Relaxed structures from a DFT study of Nb on B's site in BN (P63/mmc)

They can include metastable forms and reference structures, such as a clean host or a free molecule. Learned potentials proposed many of the starting structures, and made any amorphous part.

A periodic cell (B47N48Nb, net moment 2 μB), relaxed in HSE06:
96
Lattice="3.7508 -6.4965 6.5286 -7.5016 0 6.5286 -5.001 -8.662 0" pbc="T T T"
N -3.749 -3.583 1.478
B -2.504 -2.886 1.492
N -2.523 -1.46 1.472
B -3.714 -9.419 1.589
B -2.454 -7.236 1.593
N -2.499 -5.776 1.601
B -1.253 -5.053 1.587
B -3.75 -5.015 1.571
N -1.252 -3.61 1.556
B -0.002 -2.887 1.585
N -0.001 -1.447 1.597
B -1.284 -0.743 1.566
N -6.378 -8.005 1.695
N -3.624 -8.016 1.703
N -5.01 -5.633 1.699
Nb -5.004 -7.223 2.848
B -3.748 -12.274 4.895
N -5 -11.551 4.918
N -2.5 -11.551 4.886
B -7.507 -10.109 4.916
B -2.495 -10.112 4.914
N -8.751 -9.383 4.883
N -1.25 -9.383 4.874
B -8.76 -7.94 4.914
B -1.243 -7.942 4.899
N 0.002 -7.218 4.861
B 0.004 -5.775 4.882
N -1.248 -5.051 4.907
N 1.252 -5.053 4.875
B -6.255 -3.602 4.907
B -3.75 -3.603 4.914
B -1.25 -3.609 4.906
N -5.001 -2.887 4.882
N -2.5 -2.887 4.895
B -5.003 -1.442 4.866
B -5.001 -10.116 4.975
N -6.252 -9.39 4.99
N -3.75 -9.391 4.986
B -6.273 -7.952 5.046
B -3.729 -7.953 5.043
N -7.508 -7.215 4.986
N -2.494 -7.215 4.978
B -7.512 -5.768 4.969
B -2.491 -5.769 4.966
B -5.002 -5.749 5.044
N -6.258 -5.048 4.986
N -3.745 -5.048 4.986
N -5.001 -7.218 5.119
B -1.258 -9.371 8.04
B -0.015 -7.219 8.033
N -0.047 -5.776 8.041
B -3.8 -13.727 8.116
N -6.257 -12.272 8.136
N -3.761 -12.267 8.15
B -7.5 -11.554 8.14
B -5.006 -11.548 8.142
B -2.517 -11.502 8.122
N -9.974 -10.142 8.062
N -7.493 -10.113 8.133
N -5.004 -10.103 8.145
N -2.523 -10.066 8.056
B -8.737 -9.395 8.09
B -6.249 -9.386 8.149
B -3.765 -9.364 8.115
N -8.708 -7.95 8.07
N -3.76 -7.926 8.142
N -1.263 -7.933 8.062
B -7.481 -7.219 8.123
B -2.507 -7.215 8.117
N -7.501 -5.776 8.14
N -2.518 -5.776 8.133
B -1.276 -5.052 8.101
N -6.252 -3.612 8.137
N -3.745 -3.621 8.143
B -4.991 -2.908 8.114
N -6.239 -7.942 8.153
B -5.002 -7.21 8.169
N -5.01 -5.771 8.169
B -3.759 -5.057 8.158
B -6.258 -5.05 8.156
B -7.505 -14.436 11.395
N -8.751 -13.715 11.387
N -6.253 -13.714 11.408
B -8.751 -12.275 11.402
B -6.255 -12.271 11.41
N -7.502 -11.549 11.39
N -5.003 -11.547 11.43
B -7.501 -10.107 11.386
B -5.002 -10.103 11.398
N -6.251 -9.383 11.372
N -3.751 -9.382 11.394
B -6.249 -7.94 11.377
B -3.751 -7.938 11.381
N -5 -7.218 11.377
N -2.499 -7.218 11.382
B -4.998 -5.774 11.395

A periodic cell (B47N48Nb, charge -1, net moment 1 μB), relaxed in HSE06:
96
Lattice="3.7508 -6.4965 6.5286 -7.5016 0 6.5286 -5.001 -8.662 0" pbc="T T T"
N -3.627 -8.032 1.527
N -6.354 -7.997 1.551
B -2.465 -7.247 1.645
N -2.506 -5.781 1.64
B -3.759 -5.014 1.649
N 0.003 -1.454 1.648
B -3.71 -9.426 1.65
B -1.258 -5.06 1.675
N -1.251 -3.615 1.703
B -0.001 -2.89 1.673
B -1.276 -0.729 1.672
N -3.747 -3.58 1.774
B -2.5 -2.883 1.762
N -2.517 -1.457 1.779
B -3.767 -12.276 4.85
N -2.51 -11.548 4.812
N -5.012 -11.544 4.879
B -7.506 -10.104 4.912
B -5.006 -10.103 4.89
B -2.504 -10.109 4.868
N -8.755 -9.382 4.898
N -6.255 -9.382 4.909
N -3.754 -9.384 4.896
N -1.251 -9.386 4.892
B -8.747 -7.938 4.856
B -6.249 -7.94 4.893
B -3.752 -7.941 4.9
B -1.247 -7.939 4.917
N -7.498 -7.218 4.888
N -5 -7.22 4.91
N -2.502 -7.219 4.916
N -0.002 -7.22 4.931
B -7.496 -5.777 4.88
B -5 -5.78 4.905
B -2.503 -5.776 4.915
B 0.001 -5.768 4.911
N -6.248 -5.056 4.903
N -3.753 -5.053 4.919
N -1.259 -5.051 4.911
N 1.229 -5.042 4.887
B -6.251 -3.614 4.897
B -3.754 -3.61 4.923
B -1.257 -3.609 4.907
N -5.003 -2.889 4.918
N -2.506 -2.885 4.928
B -5.006 -1.444 4.883
Nb -1.208 -13.704 6.836
N -1.267 -12.113 8.006
N -3.758 -12.263 8.145
B -3.776 -13.731 8.172
N -6.253 -12.272 8.167
B -7.497 -11.556 8.168
B -4.999 -11.549 8.168
B -2.516 -11.495 8.16
N -9.969 -10.15 8.24
N -7.488 -10.115 8.182
N -5.002 -10.101 8.185
B -8.735 -9.398 8.221
B -6.245 -9.384 8.185
B -3.764 -9.36 8.223
N -8.71 -7.953 8.243
N -6.24 -7.941 8.19
N -3.758 -7.924 8.198
B -7.483 -7.221 8.214
B -5.002 -7.21 8.184
B -2.506 -7.213 8.207
N -7.502 -5.778 8.198
N -5.007 -5.773 8.16
N -2.51 -5.775 8.174
B -6.256 -5.055 8.187
B -3.755 -5.061 8.166
B -1.264 -5.054 8.199
N -6.25 -3.617 8.187
N -3.742 -3.625 8.161
B -4.988 -2.913 8.198
N -2.523 -10.06 8.271
B -1.256 -9.367 8.277
N -1.261 -7.93 8.253
B -0.009 -7.217 8.272
N -0.034 -5.775 8.257
N -8.746 -13.712 11.12
B -7.489 -14.437 11.264
N -6.237 -13.707 11.306
B -8.746 -12.262 11.263
B -6.238 -12.264 11.319
N -7.487 -11.543 11.302
N -2.504 -7.227 11.347
N -4.992 -11.549 11.387
B -7.499 -10.104 11.387
B -5 -10.107 11.406
N -6.25 -9.39 11.418
N -3.749 -9.394 11.407
B -3.763 -7.952 11.381
B -6.245 -7.941 11.434
N -5.002 -7.244 11.412
B -4.984 -5.767 11.552

A periodic cell (B47N48Nb, charge -2), relaxed in HSE06:
96
Lattice="3.7508 -6.4965 6.5286 -7.5016 0 6.5286 -5.001 -8.662 0" pbc="T T T"
N -3.622 -8.015 1.507
B -3.71 -9.403 1.627
B -2.466 -7.244 1.631
N -2.496 -5.774 1.633
B -3.757 -5.015 1.641
N 0.003 -1.45 1.629
B -1.284 -0.736 1.639
B -1.255 -5.057 1.672
N -1.249 -3.611 1.704
B 0.002 -2.884 1.668
N -3.747 -3.58 1.791
B -2.502 -2.886 1.77
N -2.522 -1.462 1.782
B -3.765 -12.262 4.832
N -2.525 -11.538 4.826
N 1.229 -5.039 4.826
N -5.018 -11.538 4.869
B -7.512 -10.098 4.919
B -5.008 -10.098 4.886
B -2.507 -10.114 4.872
N -8.756 -9.381 4.915
N -6.257 -9.379 4.909
N -3.758 -9.378 4.888
N -1.251 -9.386 4.901
B -8.757 -7.928 4.878
B -6.25 -7.936 4.894
B -3.75 -7.939 4.893
B -1.243 -7.945 4.909
N -7.494 -7.216 4.889
N -4.999 -7.218 4.907
N -2.498 -7.219 4.91
N 0.001 -7.218 4.904
B -7.494 -5.775 4.882
B -4.997 -5.778 4.905
B -2.499 -5.777 4.911
B 0.005 -5.766 4.879
N -6.243 -5.058 4.905
N -3.749 -5.055 4.92
N -1.257 -5.05 4.902
B -6.248 -3.616 4.9
B -3.753 -3.611 4.926
B -1.258 -3.606 4.901
N -4.999 -2.895 4.919
N -2.506 -2.884 4.93
B -5.014 -1.445 4.894
Nb -1.243 -13.723 6.745
N -2.633 -14.513 8.003
N -1.252 -12.112 7.99
B -3.786 -13.738 8.144
N -3.756 -12.268 8.132
B -2.499 -11.506 8.144
N -6.252 -12.274 8.185
B -7.496 -11.556 8.192
B -4.995 -11.554 8.175
N -9.97 -10.141 8.243
N -7.486 -10.114 8.194
N -5 -10.104 8.191
B -8.734 -9.395 8.228
B -6.243 -9.387 8.192
B -3.759 -9.364 8.229
N -8.707 -7.95 8.248
N -6.238 -7.943 8.189
N -3.758 -7.927 8.206
B -7.482 -7.222 8.214
B -5.001 -7.21 8.19
B -2.507 -7.212 8.226
N -7.497 -5.777 8.195
N -5.006 -5.773 8.166
N -2.515 -5.776 8.187
B -6.254 -5.052 8.19
B -3.756 -5.057 8.186
B -1.271 -5.056 8.223
N -6.247 -3.614 8.19
N -3.742 -3.62 8.174
B -4.986 -2.905 8.212
N -2.521 -10.066 8.276
B -1.256 -9.37 8.288
N -1.263 -7.932 8.265
B -0.013 -7.219 8.28
N -0.043 -5.778 8.263
N -8.752 -13.716 11.04
B -7.522 -14.425 11.436
N -6.229 -13.7 11.36
B -8.752 -12.298 11.414
B -6.238 -12.266 11.361
N -7.479 -11.541 11.356
N -4.985 -11.546 11.389
B -7.495 -10.118 11.405
B -4.998 -10.108 11.405
N -6.247 -9.387 11.416
N -3.746 -9.4 11.403
B -3.749 -7.955 11.372
B -6.238 -7.942 11.408
N -4.997 -7.243 11.358
N -2.502 -7.247 11.366
B -4.979 -5.763 11.41

A periodic cell (B47N48Nb, charge -1, net moment 3 μB), relaxed in HSE06:
96
Lattice="3.7508 -6.4965 6.5286 -7.5016 0 6.5286 -5.001 -8.662 0" pbc="T T T"
Nb -4.659 -7.41 0.361
B -3.769 -5.021 1.645
B -1.286 -0.721 1.636
N -2.508 -5.781 1.744
B -1.265 -5.055 1.706
N -1.257 -3.607 1.705
B -0.006 -2.875 1.699
N 0.001 -1.437 1.734
N -3.755 -3.583 1.777
B -2.511 -2.88 1.771
N -2.525 -1.452 1.767
B -3.721 -9.386 1.91
B -2.485 -7.245 1.915
N -3.668 -7.991 2.094
B -3.76 -12.266 4.834
N -2.513 -11.542 4.812
N 1.237 -5.047 4.804
N -5.009 -11.545 4.891
B -7.505 -10.102 4.92
B -5.005 -10.102 4.916
B -2.507 -10.104 4.891
N -8.758 -9.38 4.906
N -6.255 -9.381 4.925
N -3.755 -9.383 4.936
N -1.252 -9.383 4.909
B -8.751 -7.935 4.875
B -6.25 -7.938 4.916
B -3.754 -7.938 4.921
B -1.251 -7.94 4.932
N -7.502 -7.216 4.898
N -5.004 -7.217 4.948
N -0.001 -7.217 4.904
B -7.5 -5.774 4.885
B -5.001 -5.778 4.929
B -2.502 -5.776 4.942
B -0.004 -5.771 4.882
N -6.251 -5.054 4.913
N -3.752 -5.052 4.942
N -1.254 -5.051 4.923
B -6.252 -3.612 4.901
B -3.752 -3.61 4.933
B -1.254 -3.607 4.915
N -5.004 -2.888 4.925
N -2.504 -2.885 4.933
B -5.005 -1.446 4.894
N -2.5 -7.217 4.957
N -2.6 -14.514 7.861
N -1.233 -12.142 7.863
B -3.76 -13.735 8.011
N -3.75 -12.271 8.007
B -2.487 -11.528 8.018
N -6.254 -12.27 8.126
B -4.991 -11.555 8.097
N -5.002 -10.105 8.139
N -5.012 -5.769 8.144
B -3.759 -5.053 8.141
N -3.75 -3.615 8.147
B -7.499 -11.551 8.152
N -7.496 -10.109 8.182
N -2.517 -10.082 8.193
B -6.248 -9.386 8.163
B -3.757 -9.373 8.171
B -1.261 -9.373 8.243
N -6.245 -7.94 8.169
N -3.761 -7.929 8.172
N -1.267 -7.931 8.229
B -7.492 -7.22 8.226
B -5.005 -7.211 8.156
B -2.51 -7.212 8.179
B -0.015 -7.214 8.233
N -7.506 -5.775 8.208
N -2.514 -5.771 8.152
N -0.027 -5.773 8.177
B -1.262 -5.052 8.153
B -6.263 -5.047 8.178
N -6.255 -3.607 8.198
B -4.996 -2.895 8.212
N -9.982 -10.132 8.317
B -8.743 -9.39 8.283
N -8.72 -7.945 8.327
N -8.764 -13.708 11.123
B -7.502 -14.437 11.261
N -6.247 -13.703 11.336
B -8.763 -12.262 11.298
B -6.248 -12.26 11.331
N -7.5 -11.541 11.306
B -3.759 -7.949 11.345
N -5.007 -7.224 11.31
B -5.015 -5.77 11.296
N -4.998 -11.546 11.383
B -7.504 -10.104 11.388
B -5.004 -10.105 11.394
N -6.253 -9.383 11.403
N -3.752 -9.387 11.399
B -6.254 -7.94 11.388
N -2.509 -7.228 11.352

A periodic cell (B47N48Nb, charge +2), relaxed in DD-RSH-CAM:
96
Lattice="3.7508 -6.4965 6.5286 -7.5016 0 6.5286 -5.001 -8.662 0" pbc="T T T"
N -3.747 -3.582 1.539
B -2.496 -2.891 1.545
N -2.524 -1.464 1.535
B -3.705 -9.466 1.594
B -2.409 -7.219 1.596
N -2.498 -5.776 1.607
B -3.711 -4.99 1.582
B -1.234 -5.05 1.601
N -1.248 -3.612 1.587
B 0.005 -2.905 1.6
N 0.002 -1.448 1.604
B -1.286 -0.791 1.574
N -6.393 -8.013 1.696
N -3.61 -8.023 1.713
N -5.011 -5.619 1.708
Nb -5.003 -7.223 2.613
N -5 -7.218 4.837
B -3.748 -12.274 4.899
N -2.498 -11.551 4.903
N -5.002 -11.548 4.913
B -7.515 -10.111 4.922
B -5.001 -10.117 4.947
B -2.486 -10.116 4.916
N -8.754 -9.383 4.904
N -6.253 -9.385 4.947
N -3.748 -9.386 4.945
N -1.247 -9.386 4.897
B -8.767 -7.945 4.917
B -1.234 -7.947 4.909
N -7.504 -7.218 4.945
N -2.497 -7.219 4.942
N 0.002 -7.219 4.885
B -7.512 -5.768 4.942
B -2.49 -5.769 4.943
B 0.003 -5.776 4.893
N -1.251 -5.052 4.907
N 1.25 -5.052 4.892
N -6.252 -5.049 4.943
N -3.75 -5.05 4.945
B -6.255 -3.593 4.913
B -3.753 -3.595 4.921
B -1.252 -3.609 4.911
N -5.002 -2.885 4.901
N -2.502 -2.886 4.909
B -5.007 -1.44 4.892
B -6.291 -7.962 4.988
B -3.71 -7.963 4.985
B -5.002 -5.728 4.986
B -3.847 -13.707 8.112
N -6.26 -12.27 8.139
N -3.763 -12.266 8.138
B -7.505 -11.553 8.144
B -5.025 -11.538 8.137
B -2.556 -11.473 8.117
N -9.972 -10.145 8.101
N -7.494 -10.112 8.137
N -5.008 -10.101 8.134
N -2.526 -10.064 8.085
B -8.729 -9.399 8.114
B -6.252 -9.383 8.139
B -3.776 -9.356 8.115
B -1.26 -9.364 8.081
N -8.705 -7.949 8.101
N -6.239 -7.94 8.126
N -3.761 -7.925 8.118
N -1.263 -7.934 8.097
B -7.47 -7.215 8.126
B -5.003 -7.208 8.145
B -2.512 -7.211 8.121
B -0.023 -7.222 8.079
N -7.498 -5.775 8.139
N -5.009 -5.772 8.14
N -2.52 -5.776 8.132
N -0.051 -5.777 8.085
B -6.252 -5.053 8.148
B -3.76 -5.057 8.148
B -1.289 -5.047 8.119
N -6.251 -3.614 8.141
N -3.746 -3.622 8.144
B -4.987 -2.919 8.129
B -7.507 -14.436 11.409
N -8.752 -13.715 11.406
N -6.253 -13.716 11.43
B -8.749 -12.276 11.411
B -6.253 -12.272 11.422
N -7.5 -11.551 11.418
N -5 -11.55 11.433
B -7.495 -10.109 11.411
B -5.001 -10.103 11.416
N -6.249 -9.384 11.404
N -3.751 -9.381 11.417
B -6.247 -7.941 11.403
B -3.753 -7.937 11.406
N -5.001 -7.217 11.407
N -2.502 -7.217 11.414
B -5 -5.774 11.404

A periodic cell (B47N48Nb, charge +1, net moment 1 μB), relaxed in DD-RSH-CAM:
96
Lattice="3.7508 -6.4965 6.5286 -7.5016 0 6.5286 -5.001 -8.662 0" pbc="T T T"
N -3.748 -3.582 1.517
B -2.502 -2.888 1.527
N -2.524 -1.462 1.507
B -1.286 -0.762 1.546
B -3.704 -9.449 1.583
N -6.371 -8.005 1.605
B -2.445 -7.231 1.569
N -2.502 -5.776 1.586
B -1.248 -5.054 1.59
B -3.736 -5.004 1.573
N -1.252 -3.613 1.577
B 0 -2.898 1.6
N 0.001 -1.449 1.602
N -3.622 -8.031 1.668
N -5.017 -5.616 1.72
Nb -5.01 -7.237 2.712
B -3.746 -12.275 4.898
N -5 -11.551 4.919
N -2.497 -11.55 4.897
B -7.51 -10.11 4.922
B -2.491 -10.114 4.92
N -8.751 -9.383 4.897
N -1.25 -9.383 4.891
B -8.762 -7.943 4.912
B -1.24 -7.944 4.907
N 0.001 -7.221 4.875
B 0.005 -5.777 4.889
N -1.248 -5.052 4.911
N 1.25 -5.053 4.882
B -6.254 -3.596 4.926
B -3.752 -3.598 4.932
B -1.251 -3.608 4.913
N -5.001 -2.886 4.908
N -2.502 -2.887 4.91
B -5.003 -1.441 4.887
B -5.002 -10.118 4.964
N -6.252 -9.387 4.968
N -3.75 -9.386 4.974
B -6.281 -7.957 5.016
B -3.72 -7.959 5.038
N -7.503 -7.215 4.958
N -5.001 -7.213 4.971
N -2.501 -7.217 4.964
B -7.517 -5.767 4.96
B -2.489 -5.768 4.963
N -3.749 -5.051 4.985
N -6.256 -5.05 4.985
B -5.003 -5.731 5.054
B -3.81 -13.717 8.08
N -6.257 -12.27 8.136
N -3.76 -12.262 8.132
B -7.502 -11.554 8.143
B -5.013 -11.542 8.136
B -2.538 -11.479 8.123
N -9.969 -10.15 8.084
N -7.493 -10.113 8.135
N -5.007 -10.099 8.136
N -2.526 -10.057 8.072
B -8.733 -9.398 8.102
B -6.252 -9.383 8.142
B -3.771 -9.357 8.112
B -1.258 -9.364 8.068
N -8.713 -7.95 8.083
N -6.24 -7.94 8.133
N -3.761 -7.923 8.122
N -1.262 -7.931 8.084
B -7.481 -7.221 8.121
B -2.508 -7.211 8.119
B -0.016 -7.217 8.058
N -7.502 -5.779 8.135
N -5.011 -5.771 8.145
N -2.515 -5.775 8.132
N -0.042 -5.774 8.06
B -6.259 -5.052 8.149
B -1.276 -5.049 8.11
N -6.252 -3.615 8.143
N -3.744 -3.626 8.145
B -4.987 -2.917 8.125
B -5.003 -7.208 8.15
B -3.757 -5.059 8.151
B -7.505 -14.437 11.403
N -8.751 -13.716 11.394
N -6.251 -13.717 11.418
B -8.748 -12.277 11.407
B -6.255 -12.274 11.417
N -7.5 -11.549 11.407
N -5.004 -11.546 11.434
B -7.499 -10.108 11.403
B -5.002 -10.101 11.413
N -6.252 -9.384 11.394
N -3.75 -9.382 11.415
B -6.247 -7.94 11.394
B -3.75 -7.937 11.399
N -4.999 -7.218 11.393
N -2.499 -7.219 11.403
B -4.999 -5.775 11.402

A periodic cell (B47N48Nb, net moment 2 μB), relaxed in DD-RSH-CAM:
96
Lattice="3.7508 -6.4965 6.5286 -7.5016 0 6.5286 -5.001 -8.662 0" pbc="T T T"
N -3.75 -3.578 1.491
B -2.505 -2.886 1.506
N -2.529 -1.463 1.486
B -3.708 -9.421 1.573
B -2.449 -7.239 1.575
N -2.5 -5.776 1.593
B -1.253 -5.054 1.588
B -3.75 -5.009 1.558
N -1.251 -3.61 1.563
B -0.001 -2.887 1.586
N 0 -1.447 1.59
B -1.288 -0.747 1.553
N -6.386 -8.011 1.652
N -3.615 -8.02 1.659
N -5.009 -5.625 1.657
Nb -5 -7.222 2.807
B -3.748 -12.274 4.9
N -5.001 -11.551 4.922
N -2.499 -11.551 4.893
B -7.508 -10.108 4.926
B -2.495 -10.112 4.919
N -8.752 -9.383 4.898
N -1.25 -9.384 4.887
B -8.76 -7.941 4.92
B -1.242 -7.943 4.908
N 0.001 -7.218 4.874
B 0.004 -5.775 4.891
N -1.248 -5.052 4.914
N 1.251 -5.053 4.881
B -6.254 -3.601 4.914
B -3.751 -3.602 4.924
B -1.25 -3.609 4.914
N -5.001 -2.887 4.896
N -2.501 -2.886 4.908
B -5.004 -1.442 4.882
B -5.001 -10.116 4.974
N -6.252 -9.389 4.987
N -3.75 -9.389 4.982
B -6.275 -7.953 5.043
B -3.728 -7.954 5.042
N -7.507 -7.215 4.981
N -2.495 -7.215 4.976
B -7.512 -5.768 4.968
B -2.492 -5.769 4.967
B -5.002 -5.748 5.041
N -6.256 -5.049 4.981
N -3.746 -5.049 4.983
N -5.001 -7.218 5.099
B -1.26 -9.367 8.048
B -0.02 -7.22 8.042
N -0.05 -5.777 8.047
B -3.804 -13.729 8.097
N -6.257 -12.272 8.134
N -3.761 -12.267 8.136
B -7.5 -11.555 8.139
B -5.004 -11.55 8.136
B -2.516 -11.499 8.103
N -9.969 -10.144 8.067
N -7.489 -10.115 8.133
N -5.005 -10.103 8.139
N -2.525 -10.063 8.056
B -8.732 -9.398 8.091
B -6.247 -9.386 8.144
B -3.766 -9.364 8.111
N -8.704 -7.952 8.072
N -6.24 -7.941 8.144
N -3.762 -7.927 8.134
N -1.269 -7.931 8.071
B -7.481 -7.218 8.119
B -2.512 -7.212 8.116
N -7.499 -5.774 8.136
N -2.519 -5.774 8.13
B -6.256 -5.051 8.149
B -1.276 -5.052 8.103
N -6.252 -3.613 8.135
N -3.746 -3.621 8.141
B -4.991 -2.908 8.115
B -5.004 -7.211 8.156
N -5.008 -5.772 8.158
B -3.759 -5.056 8.152
B -7.505 -14.436 11.406
N -8.751 -13.715 11.392
N -6.252 -13.715 11.417
B -8.75 -12.275 11.41
B -6.255 -12.272 11.418
N -7.501 -11.549 11.401
N -5.003 -11.548 11.435
B -7.5 -10.107 11.4
B -5.002 -10.103 11.409
N -6.251 -9.383 11.387
N -3.751 -9.382 11.405
B -6.249 -7.94 11.392
B -3.751 -7.938 11.395
N -5 -7.218 11.388
N -2.5 -7.218 11.395
B -4.998 -5.774 11.403

A periodic cell (B47N48Nb, charge -1, net moment 1 μB), relaxed in DD-RSH-CAM:
96
Lattice="3.7508 -6.4965 6.5286 -7.5016 0 6.5286 -5.001 -8.662 0" pbc="T T T"
N -3.611 -8.045 1.533
N -6.361 -7.996 1.636
B -2.46 -7.249 1.641
N -2.503 -5.78 1.631
B -3.761 -5.014 1.647
B -3.706 -9.435 1.655
B -1.256 -5.058 1.662
N -3.748 -3.581 1.747
N -1.252 -3.614 1.688
B -2.503 -2.885 1.738
B 0.001 -2.893 1.67
N 0.002 -1.458 1.66
B -1.278 -0.729 1.698
N -2.518 -1.461 1.761
N -2.507 -11.546 4.818
B -3.766 -12.276 4.853
N -5.012 -11.545 4.874
B -7.505 -10.106 4.899
B -5.006 -10.105 4.882
B -2.505 -10.105 4.862
N -8.755 -9.384 4.888
N -6.255 -9.384 4.898
N -3.755 -9.382 4.887
N -1.251 -9.386 4.88
B -8.743 -7.94 4.853
B -6.248 -7.941 4.882
B -3.752 -7.939 4.89
B -1.245 -7.939 4.903
N -7.497 -7.218 4.881
N -5.001 -7.219 4.903
N -2.5 -7.22 4.902
N 0 -7.218 4.92
B -7.499 -5.777 4.872
B -5.002 -5.78 4.894
B -2.503 -5.776 4.902
B 0.002 -5.766 4.904
N -6.251 -5.057 4.891
N -3.754 -5.056 4.905
N -1.258 -5.052 4.9
N 1.229 -5.04 4.892
B -6.253 -3.615 4.885
B -3.754 -3.613 4.907
B -1.257 -3.61 4.896
N -5.003 -2.892 4.903
N -2.506 -2.887 4.913
B -5.005 -1.448 4.876
Nb -1.248 -13.723 6.891
N -1.275 -12.104 8.038
B -3.783 -13.733 8.208
N -6.251 -12.273 8.176
N -3.761 -12.262 8.168
B -7.492 -11.556 8.176
B -4.999 -11.546 8.177
B -2.522 -11.487 8.176
N -9.963 -10.154 8.238
N -7.487 -10.115 8.184
N -5.001 -10.097 8.186
B -8.731 -9.398 8.217
B -6.244 -9.384 8.184
B -3.764 -9.353 8.218
N -8.706 -7.953 8.233
N -6.237 -7.942 8.188
N -3.758 -7.918 8.197
N -1.258 -7.93 8.239
B -7.479 -7.223 8.207
B -5.002 -7.207 8.187
B -2.503 -7.214 8.205
N -7.502 -5.78 8.19
N -5.008 -5.771 8.169
N -2.515 -5.777 8.184
B -6.258 -5.054 8.188
B -3.757 -5.06 8.174
B -1.27 -5.054 8.203
N -6.246 -3.617 8.187
N -3.737 -3.625 8.175
B -4.984 -2.916 8.202
N -2.526 -10.052 8.259
B -1.256 -9.366 8.258
B -0.007 -7.217 8.258
N -0.043 -5.776 8.254
N -8.739 -13.708 11.184
B -7.484 -14.437 11.278
N -6.235 -13.709 11.316
B -8.745 -12.257 11.275
B -6.241 -12.266 11.325
N -7.489 -11.54 11.309
N -4.997 -11.55 11.382
B -7.497 -10.1 11.38
B -5.001 -10.108 11.397
N -6.249 -9.387 11.406
N -3.75 -9.393 11.399
B -3.763 -7.95 11.385
B -6.241 -7.939 11.428
N -4.999 -7.242 11.42
N -2.501 -7.225 11.356
B -4.987 -5.766 11.601

A periodic cell (B47N48Nb, charge -2), relaxed in DD-RSH-CAM:
96
Lattice="3.7508 -6.4965 6.5286 -7.5016 0 6.5286 -5.001 -8.662 0" pbc="T T T"
N -3.617 -8.018 1.52
B -3.706 -9.404 1.631
B -2.462 -7.247 1.633
N -2.497 -5.775 1.632
B -3.759 -5.014 1.641
N 0.003 -1.448 1.63
B -1.286 -0.734 1.641
B -1.257 -5.058 1.668
N -1.247 -3.612 1.697
B 0.002 -2.881 1.666
N -3.746 -3.578 1.773
B -2.502 -2.886 1.754
N -2.524 -1.464 1.766
B -3.766 -12.262 4.838
N -2.527 -11.536 4.835
N 1.225 -5.038 4.835
N -5.019 -11.539 4.868
B -7.511 -10.099 4.907
B -5.009 -10.099 4.881
B -2.506 -10.112 4.871
N -8.755 -9.382 4.907
N -6.258 -9.378 4.902
N -3.758 -9.379 4.886
N -1.249 -9.385 4.896
B -8.756 -7.929 4.875
B -6.249 -7.935 4.887
B -3.75 -7.94 4.886
B -1.244 -7.944 4.9
N -7.494 -7.216 4.886
N -4.998 -7.218 4.905
N -2.5 -7.219 4.904
N 0.001 -7.219 4.898
B -7.493 -5.776 4.877
B -4.997 -5.78 4.896
B -2.499 -5.777 4.902
B 0.003 -5.767 4.878
N -6.242 -5.058 4.899
N -3.749 -5.055 4.912
N -1.258 -5.048 4.897
B -6.247 -3.617 4.89
B -3.754 -3.612 4.912
B -1.259 -3.605 4.893
N -4.999 -2.896 4.909
N -2.508 -2.884 4.918
B -5.013 -1.445 4.889
Nb -1.246 -13.717 6.774
N -2.635 -14.512 8.021
N -1.254 -12.113 8.011
N -3.756 -12.268 8.137
B -2.498 -11.504 8.149
B -3.788 -13.74 8.15
N -6.253 -12.272 8.189
B -7.496 -11.557 8.196
B -4.994 -11.555 8.177
N -9.967 -10.145 8.238
N -7.486 -10.115 8.195
N -5.001 -10.104 8.192
B -8.733 -9.395 8.225
B -6.244 -9.387 8.195
B -3.761 -9.364 8.227
N -8.701 -7.951 8.241
N -6.237 -7.943 8.192
N -3.759 -7.927 8.208
B -7.479 -7.22 8.213
B -5 -7.21 8.195
B -2.508 -7.212 8.226
N -7.497 -5.775 8.195
N -5.006 -5.773 8.174
N -2.515 -5.776 8.193
B -6.253 -5.052 8.194
B -3.756 -5.057 8.2
B -1.272 -5.054 8.224
N -6.249 -3.614 8.191
N -3.741 -3.621 8.181
B -4.987 -2.908 8.213
N -2.522 -10.062 8.266
B -1.256 -9.369 8.275
N -1.264 -7.932 8.256
B -0.014 -7.219 8.27
N -0.047 -5.779 8.257
N -8.754 -13.714 11.083
N -6.227 -13.7 11.368
B -8.752 -12.291 11.434
B -6.237 -12.267 11.366
N -7.476 -11.539 11.363
N -4.984 -11.548 11.388
B -7.493 -10.116 11.403
B -4.995 -10.11 11.399
N -6.244 -9.388 11.41
N -3.744 -9.399 11.399
B -3.748 -7.955 11.374
B -6.239 -7.943 11.405
N -4.998 -7.246 11.366
N -2.501 -7.248 11.372
B -4.985 -5.765 11.431
B -7.52 -14.426 11.454
